Relaxed structures: Co3O4

One point defect at a time was put into Co3O4: O vacancy; Co vacancy (6-fold site); Co vacancy (4-fold site). The perfect cell has 28 atoms. Its lattice was held, and the atoms relaxed.

A neutral O vacancy in Co3O4 (Fd-3m), 28-atom cell, spin-polarized, not the ground state, relaxed in PBEsol (VASP):
27
Lattice="3.9908 0 3.9908 3.9908 0 -3.9908 0 7.9815 0" pbc="T T T"
O 3.093 4.904 -3.088
Co 2 6.005 -1.99
O 2.891 2.883 -1.1
O 5.117 5.12 -1.087
Co 2.991 0.973 -1
Co 5.046 6.973 -1.014
O 4.896 0.893 -0.902
O 0.903 4.904 -0.897
O 3.097 7.077 -0.893
Co 3.989 4 -0.001
O 3.089 0.893 0.905
O 0.901 3.101 0.901
O 4.893 7.073 0.902
Co 4.987 0.99 0.997
Co 6.982 2.992 0.988
Co 1.002 4.998 1.002
O 6.888 1.067 1.074
O 5.084 2.891 1.094
O 2.903 5.12 1.126
O 1.106 6.899 1.106
Co 2.977 6.973 1.055
Co 1.999 1.99 1.999
O 5.065 1.067 2.898
Co 4.979 2.992 2.992
Co 2.985 5.066 2.985
O 3.09 3.1 3.09
Co 3.921 7.901 3.921

A neutral Co vacancy (6-fold site) in Co3O4 (Fd-3m), 28-atom cell, spin-polarized, not the ground state, relaxed in PBEsol (VASP):
{"group": "P2/m", "cell": {"a": 5.644, "b": 5.644, "c": 7.982, "beta": 90.0}, "sites": [["Co", "1a", 0, 0, 0], ["Co", "1f", 0, 0.5, 0.5], ["Co", "1h", 0.5, 0.5, 0.5], ["Co", "2m", 0.2583, 0, 0.3716], ["Co", "2n", 0.252, 0.5, 0.1141], ["Co", "4o", 0.2519, 0.2479, 0.7537], ["O", "2m", 0.0218, 0, 0.7618], ["O", "2m", 0.4623, 0, 0.7386], ["O", "2n", 0.0222, 0.5, 0.7381], ["O", "2n", 0.478, 0.5, 0.7394], ["O", "4o", 0.2284, 0.2386, 0.9838], ["O", "4o", 0.2491, 0.2751, 0.5127]]}

A neutral Co vacancy (4-fold site) in Co3O4 (Fd-3m), 28-atom cell, spin-polarized, not the ground state, relaxed in PBEsol (VASP):
{"group": "P-4m2", "cell": {"a": 5.644, "c": 7.982}, "sites": [["Co", "1c", 0.5, 0.5, 0.5], ["Co", "2g", 0, 0.5, 0.2453], ["Co", "4j", 0, 0.2502, 0.6265], ["Co", "4k", 0.246, 0.5, 0.8737], ["O", "4j", 0, 0.2259, 0.3847], ["O", "4j", 0, 0.2846, 0.8562], ["O", "4k", 0.2268, 0.5, 0.6349], ["O", "4k", 0.2727, 0.5, 0.1112]]}
